Orthorhombic RuIrCu2 from first principles

RuIrCu2 was built from RuCoCu2 (Pmm2; itself made from Co by substitution) by replacing Co by Ir.

We optimised the atoms and lattice with plane-wave PBEsol in Quantum ESPRESSO, keeping the symmetry. For comparison we relaxed it with the machine-learned potential SevenNet-0.

Computing times, on virtual CPUs of a shared Intel Xeon server
Method | k-points | One run
PBEsol (Quantum ESPRESSO) | 15×9×8 | 2 min on 4 CPUs
MS2 (VASP) | 15×9×8 | not given
SevenNet-0 | n/a | under 1 s on 1 CPU
One run is the wall time to compute the 4-atom cell from scratch, at fixed geometry with those k-points, plus any analysis of its bands, orbitals and charges, which differs between methods.

The Fermi velocity is from interpolated bands, which at times puts it 10 to 20% too low. The density of states is a broadened average over interpolated bands, and can be 20% or more from the value at the Fermi level itself.

{"space_group": "Pmm2 (No. 25)", "abc_angstrom": [2.64, 4.255, 4.537], "angles": [90, 90, 90], "sites": [["Ir", "1a", 0, 0, 0.6447], ["Cu", "1d", 0.5, 0.5, 0.8571], ["Cu", "1c", 0.5, 0, 0.1426], ["Ru", "1b", 0, 0.5, 0.3556]]}

At 0 K, SevenNet-0 finds it unstable, with imaginary vibration in a supercell of 64 atoms (down to 34i cm⁻¹). In PBEsol it is unstable against its elements.

Property | Method and value
Formation energy (eV/atom) | PBEsol gives 0.251, SevenNet-0 gives 0.269
Volume per atom (Å³) | PBEsol gives 12.74, SevenNet-0 gives 13.29
Bulk modulus (GPa) | SevenNet-0 gives 194
Density of states at E_F (states/eV per atom) | PBEsol gives 1.00
Mean Fermi velocity (10⁵ m/s) | PBEsol gives 3.1

It has no band gap in PBEsol, and the states at the Fermi level are mainly Ru d and Ir d.